Pb2OSe (I-42d)

This crystal was derived from Cd2OSe (I-42d) by replacing Cd by Pb.

Method
We optimised the atoms and lattice with plane-wave r2SCAN in our DFT code, keeping the symmetry. For comparison we relaxed it with the hybrid HSE06 (our DFT code) and PBEsol (our DFT code).

Computing times, on virtual CPUs of a shared AMD EPYC server
Method | k-points | One run
r2SCAN (our DFT code) | 6×6×6 | 93 s on 1 CPU
r2SCAN (VASP) | 6×6×6 | not given
PBEsol (our DFT code) | 6×6×6 | 62 s on 1 CPU
mTASK (VASP) | 6×6×6 | not given
r2SCAN (our DFT code, second run) | 6×6×6 | 79 s on 2 CPUs
PBE0 (our DFT code) | 3×3×3 | 84 s on 1 CPU
HSE06 (our DFT code) | 6×6×6 | 68 s on 8 CPUs
One run is the wall time to compute the 8-atom cell from scratch, at fixed geometry with those k-points, plus any analysis of its bands, orbitals and charges, which differs between methods. Semilocal runs correct the energies, forces and stresses of PBE0 (our DFT code) for a coarse k-mesh, and a single run's time leaves them out.

A machine-learned potential finds that this structure, once disturbed, distorts and gains at least 100 meV per atom. Spin-orbit coupling is left out of the properties listed below, though the crystal holds Pb.

Structure
The crystal is tetragonal (I-42d). Its primitive cell in extended XYZ format, in Å:
8
Lattice="-3.1456 3.1456 5.898 3.1456 -3.1456 5.898 3.1456 3.1456 -5.898" pbc="T T T"
O 0 3.146 2.949
O 0 0 0
Se 3.146 0 2.949
Se 0 0 5.898
Pb 1.573 2.029 4.423
Pb 2.029 -1.573 7.372
Pb 1.573 1.117 -1.474
Pb 1.117 4.718 1.474

Stability
At 0 K, r2SCAN finds it unstable, with imaginary vibration at the zone centre (down to 138i cm⁻¹).

Properties
Property | Method and value
Band gap (eV) | r2SCAN gives 0.34, HSE06 gives 0.71, PBEsol gives 0.08
Formation energy (eV/atom) | r2SCAN gives −0.688, HSE06 gives −0.553, PBEsol gives −0.571
Volume per atom (Å³) | r2SCAN gives 29.18, HSE06 gives 29.33, PBEsol gives 28.61
Harmonic-mean electron mass (m_e) | r2SCAN gives 0.362, HSE06 gives 0.370

In r2SCAN the gap is direct; the valence edge is mainly Se p, O p and Pb s; the conduction edge is mainly Pb p. mTASK in the program VASP disagrees on the band gap, giving 1.35 eV. PBE0 typically makes a semiconductor's gap 0.5 eV too wide. The hybrid PBE0 in our DFT code disagrees on the band gap, giving 1.33 eV.